Crystal record: K2MnCl5Br (I4mm)

This crystal was built from Cs2MnCl5Br (I4mm) by replacing Cs by K.

HSE06: hybrid DFT (our DFT code), gave the structure
r2SCAN: meta-GGA DFT (our DFT code), relaxed for itself
optB88-vdW+U+SOC: plane-wave DFT (VASP; U = 4.5 eV on Mn d), at the HSE06 geometry

Computing times, on virtual CPUs of a shared AMD EPYC server
Method | k-points | One run
HSE06 (our DFT code) | 3×3×3 | 76 s on 2 CPUs
r2SCAN (our DFT code) | 5×5×5 | 82 s on 1 CPU
optB88-vdW+U+SOC (VASP) | 5×5×5 | not given
r2SCAN+rVV10 (our DFT code) | 5×5×5 | 47 s on 1 CPU
SCAN+rVV10 (VASP) | 5×5×5 | not given
r2SCAN0 (our DFT code) | 3×3×3 | 83 s on 2 CPUs
PBEsol+DMFT (w2dynamics) | 6×6×6 | not given
One run is the wall time to compute the 9-atom cell from scratch, at fixed geometry with those k-points, plus any analysis of its bands, orbitals and charges, which differs between methods. Semilocal runs correct the energies, forces and stresses of HSE06 (our DFT code) and r2SCAN0 (our DFT code) for a coarse k-mesh, and a single run's time leaves them out. DMFT's k-points and times are for primitive cells, which can have fewer atoms, and one run covers its bands and all the iterations of its loop.

The formation energy's elemental references include the Br2 molecule and antiferromagnetic fcc Mn. Bulk K2MnCl5Br was computed with parallel spins. At its relaxed geometry under PBEsol, the lower of two antiparallel starts ends within 15 meV per magnetic atom, so the true order is left open.

The crystal is tetragonal, I4mm (No. 107), with a = 7.035 Å, c = 9.985 Å. Its sites are Cl 2a (0, 0, 0.981), 8c (0.271, 0.271, 0.249); Mn 2a (0, 0, 0.752); Br 2a (0, 0, 0.507); K 4b (0, 1/2, 0.500). Mn has 1 Br at 2.45 and 5 Cl at 2.27 to 2.29 Å.

Property | HSE06 | r2SCAN | optB88-vdW+U+SOC
Band gap (eV) | 1.58 | 0.91 | 0.26
Formation energy (eV/atom) | −1.464 | −1.678 | n/a
Spin moment per atom (μB) | 0.33 | 0.33 | 0.33
Volume per atom (Å³) | 27.45 | 26.23 | n/a
Harmonic-mean electron mass (m_e) | n/a | 0.744 | n/a
Highest TO phonon at Γ (cm⁻¹) | 357 | 349 | n/a

r2SCAN0 typically makes a semiconductor's gap 0.7 eV too wide. The hybrid r2SCAN0 in our DFT code disagrees on the band gap, giving 2.23 eV. Dynamical mean-field theory (PBEsol+DMFT in w2dynamics; U = 6.8 eV and J = 0.76 eV on Mn d; a static U of 3 eV on Br p and 4 eV on Cl p) describes the paramagnet at 600 K. Such results depend on U and J, and a gap is typically 0.6 eV off. The paramagnet is an insulator, whose states are 15% Mn d just below the gap and 51% just above. It has a gap of about 1.5 eV and unscreened d moments of up to 3.3 μB.

At 0 K, HSE06 finds it unstable, with imaginary vibration at the zone centre (down to 25i cm⁻¹).